Relaxed structures: IrAlF6

In IrAlF6, every Ir atom was replaced by Co, Rh or Sb. Each began in the structure of IrAlF6, and the atoms and the lattice relaxed within its symmetry.

IrAlF6 (R-3), relaxed in vdW-DF2 (SIESTA):
{"group": "R-3", "cell": {"a": 4.943, "c": 13.613}, "sites": [["Al", "3a", 0, 0, 0], ["F", "18f", 0.0052, 0.6927, 0.0788], ["Ir", "3b", 0, 0, 0.5]]}

RhAlF6 (R-3), relaxed in HSE06 (our DFT code):
{"group": "R-3", "cell": {"a": 4.964, "c": 13.036}, "sites": [["Al", "3a", 0, 0, 0], ["F", "18f", 0.0164, 0.6247, 0.7463], ["Rh", "3b", 0, 0, 0.5]]}

RhAlF6 (R-3), relaxed in HISS (our DFT code):
{"group": "R-3", "cell": {"a": 4.965, "c": 13.011}, "sites": [["Al", "3a", 0, 0, 0], ["F", "18f", 0.0162, 0.3954, 0.7463], ["Rh", "3b", 0, 0, 0.5]]}

SbAlF6 (R-3), relaxed in HSE06 (our DFT code):
{"group": "R-3", "cell": {"a": 5.48, "c": 13.886}, "sites": [["Al", "3a", 0, 0, 0], ["F", "18f", 0.0354, 0.5982, 0.742], ["Sb", "3b", 0, 0, 0.5]]}

SbAlF6 (R-3), relaxed in HISS (our DFT code):
{"group": "R-3", "cell": {"a": 5.497, "c": 13.855}, "sites": [["Al", "3a", 0, 0, 0], ["F", "18f", 0.0351, 0.5906, 0.7419], ["Sb", "3b", 0, 0, 0.5]]}

SbAlF6 (R-3), relaxed in vdW-DF2 (SIESTA):
{"group": "R-3", "cell": {"a": 5.175, "c": 14.456}, "sites": [["Al", "3a", 0, 0, 0], ["F", "18f", 0.0107, 0.3003, 0.9249], ["Sb", "3b", 0, 0, 0.5]]}

SbAlF6 (R-3), held on the lattice of IrAlF6, relaxed in r2SCAN (our DFT code):
{"group": "R-3", "cell": {"a": 4.877, "c": 13.166}, "sites": [["Al", "3a", 0, 0, 0], ["F", "18f", 0.0155, 0.3857, 0.5898], ["Sb", "3b", 0, 0, 0.5]]}

SbAlF6 (R-3), held on the lattice of IrAlF6, relaxed in PBEsol (our DFT code):
{"group": "R-3", "cell": {"a": 4.914, "c": 13.123}, "sites": [["Al", "3a", 0, 0, 0], ["F", "18f", 0.0172, 0.3838, 0.5896], ["Sb", "3b", 0, 0, 0.5]]}

SbAlF6 (R-3), held on the lattice of IrAlF6, relaxed in HSE06 (our DFT code):
{"group": "R-3", "cell": {"a": 4.992, "c": 13.13}, "sites": [["Al", "3a", 0, 0, 0], ["F", "18f", 0.0213, 0.3052, 0.923], ["Sb", "3b", 0, 0, 0.5]]}

SbAlF6 (R-3), held on the lattice of IrAlF6, relaxed in HISS (our DFT code):
{"group": "R-3", "cell": {"a": 4.992, "c": 13.112}, "sites": [["Al", "3a", 0, 0, 0], ["F", "18f", 0.0198, 0.7162, 0.923], ["Sb", "3b", 0, 0, 0.5]]}
